Relaxed structures: Ti3ReS8

In Ti3ReS8 at 0.5 GPa, every S atom was replaced by Se or Te. Each began in the structure of Ti3ReS8, and the atoms and the lattice relaxed at 0.5 GPa within its symmetry.

Ti3ReS8 (P-6m2), at 0.5 GPa, relaxed in rev-vdW-DF2 (VASP):
{"group": "P-6m2", "cell": {"a": 3.292, "c": 23.505}, "sites": [["Re", "1b", 0, 0, 0.5], ["S", "2g", 0, 0, 0.1892], ["S", "2g", 0, 0, 0.3177], ["S", "2h", "1/3", "2/3", 0.0643], ["S", "2h", "1/3", "2/3", 0.4371], ["Ti", "1a", 0, 0, 0], ["Ti", "2h", "1/3", "2/3", 0.2525]]}

Ti3ReSe8 (P-6m2), at 0.5 GPa, relaxed in rev-vdW-DF2 (VASP):
{"group": "P-6m2", "cell": {"a": 3.442, "c": 24.767}, "sites": [["Re", "1b", 0, 0, 0.5], ["Se", "2g", 0, 0, 0.1879], ["Se", "2g", 0, 0, 0.3185], ["Se", "2h", "1/3", "2/3", 0.0654], ["Se", "2h", "1/3", "2/3", 0.4363], ["Ti", "1a", 0, 0, 0], ["Ti", "2h", "1/3", "2/3", 0.2524]]}

Ti3ReTe8 (P-6m2), at 0.5 GPa, relaxed in rev-vdW-DF2 (VASP):
{"group": "P-6m2", "cell": {"a": 3.697, "c": 26.789}, "sites": [["Re", "1b", 0, 0, 0.5], ["Te", "2g", 0, 0, 0.1867], ["Te", "2g", 0, 0, 0.3194], ["Te", "2h", "1/3", "2/3", 0.0664], ["Te", "2h", "1/3", "2/3", 0.4374], ["Ti", "1a", 0, 0, 0], ["Ti", "2h", "1/3", "2/3", 0.2527]]}
